LaLuZr2O7 (Imma)

LaLuZr2O7 was built from La2Zr2O7 (Fd-3m) by replacing 50% of the La by Lu in an ordered pattern.

How was it computed?
Structure relaxed by PBEsol in a DFT program. Also run on that structure: the hybrid PBE0. Relaxed separately: the machine-learned potential SevenNet-l3i5.

Computing times, on virtual CPUs of a shared Intel Xeon (Granite Rapids) server
Method | k-points | One run
PBEsol | 3×3×3 | 1.8 min on 1 CPU
r2SCAN+rVV10 | 3×3×3 | 1.9 min on 1 CPU
PBE0 | 2×2×2 | 4 min on 1 CPU
SevenNet-l3i5 | n/a | 1.9 s on 1 CPU
One run is the wall time to compute the 22-atom cell from scratch, at fixed geometry with those k-points, plus any analysis of its bands, orbitals and charges, which differs between methods.

A machine-learned potential finds that this structure, once disturbed, distorts and gains at least 17 meV per atom.

Where are the atoms?
{"space_group": "Imma (No. 74)", "abc_angstrom": [7.45, 7.457, 10.567], "angles": [90, 90, 90], "sites": [["O", "4e", 0, 0.25, 0.3902], ["O", "4e", 0, 0.25, 0.6642], ["O", "4e", 0, 0.25, 0.0867], ["O", "16j", 0.216, 0.5394, 0.1224], ["Zr", "4a", 0, 0, 0], ["Zr", "4d", 0.25, 0.25, 0.75], ["Lu", "4b", 0, 0, 0.5], ["La", "4c", 0.25, 0.25, 0.25]]}

What is known of its stability?
At 0 K, PBEsol finds it unstable, with imaginary vibration at the zone centre (down to 83i cm⁻¹).

What does the calculation predict?
Property | Method and value
Band gap (eV) | PBEsol gives 2.98, PBE0 gives 5.35
Formation energy (eV/atom) | PBEsol gives −3.512, SevenNet-l3i5 gives −3.425
Volume per atom (Å³) | PBEsol gives 13.34, SevenNet-l3i5 gives 13.88
Bulk modulus (GPa) | PBEsol gives 173, SevenNet-l3i5 gives 160
Harmonic-mean electron mass (m_e) | PBEsol gives 0.634
Shear modulus (GPa) | PBEsol gives 89, SevenNet-l3i5 gives 81

In PBEsol the valence edge is mainly O p.